Computed properties of Mg3Pt6CoNi2 (C2/m)

This crystal was derived from MgPt2Ni (Cmmm) by replacing 33.3% of the Ni by Co in an ordered pattern. The last r2SCAN run on this cell left a force of 0.14 eV/Å and a stress of 0.9 GPa, so it isn't at rest in the electronic state that this run found.

We optimised the atoms and lattice with plane-wave r2SCAN in our DFT code, keeping the symmetry. For comparison we relaxed it with the hybrid HSE06 (our DFT code) and PBEsol (our DFT code).

Computing times, on virtual CPUs of a shared AMD EPYC server
Method | k-points | One run
r2SCAN (our DFT code) | 6×6×5 | 2.2 min on 2 CPUs
PBEsol (our DFT code) | 6×6×5 | 2 min on 1 CPU
r2SCAN+rVV10 (our DFT code) | 6×6×5 | 2.4 min on 2 CPUs
HSE06 (our DFT code) | 6×6×5 | 3.7 min on 16 CPUs
PBEsol+DMFT (w2dynamics) | 6×6×6 | not given
One run is the wall time to compute the 12-atom cell from scratch, at fixed geometry with those k-points, plus any analysis of its bands, orbitals and charges, which differs between methods. DMFT's k-points and times are for primitive cells, which can have fewer atoms, and one run covers its bands and all the iterations of its loop.

r2SCAN tends to overstate a metal's moments. HSE06 tends to make a metal's bands too wide and its moments too large, so a GGA is often nearer to measurement. The density of states is a broadened average over interpolated bands, and can be 20% or more from the value at the Fermi level itself. Bulk Mg3Pt6CoNi2 was computed with parallel spins. At its relaxed geometry under PBEsol, the lower of two antiparallel starts ends within 15 meV per magnetic atom, so the true order is left open.

The crystal is monoclinic, C2/m (No. 12), with a = 8.008 Å, b = 7.067 Å, c = 6.339 Å, β = 108.2°. Its sites are Mg 4i (0.170, 0, 0.162), 2d (0, 1/2, 1/2); Co 2c (0, 0, 1/2); Ni 4i (0.667, 0, 0.166); Pt 8j (0.418, 0.250, 0.166), 4f (1/4, 1/4, 1/2).

Property | r2SCAN | HSE06 | PBEsol
Formation energy (eV/atom) | −0.497 | −0.686 | −0.423
Spin moment per atom (μB) | 0.38 | 0.46 | 0.31
Volume per atom (Å³) | 14.20 | 14.52 | 13.91
Bulk modulus (GPa) | n/a | n/a | 187
Density of states within 0.4 eV of E_F (states/eV per atom) | 0.56 | 0.26 | 0.84
Shear modulus (GPa) | n/a | n/a | 82

It has no band gap in r2SCAN, and the states at the Fermi level are mainly Ni d and Pt d. It has none in HSE06 either. Local-orbital PBEsol in the program CP2K has no result, as it didn't converge within the allowed steps. The force field EAM has no result, as it relaxes the crystal to another structure. Dynamical mean-field theory (PBEsol+DMFT in w2dynamics; U = 7.3 eV and J = 0.88 eV on Co d; U = 8.5 eV and J = 0.93 eV on Ni d) describes the paramagnet at 600 K. Such results depend on U and J. The paramagnet is a metal whose quasiparticles are damped, so its mass enhancement is rough. It has a mass enhancement of 4.9 and unscreened d moments of up to 1.8 μB.

At 0 K, PBEsol finds no imaginary vibration at the zone centre.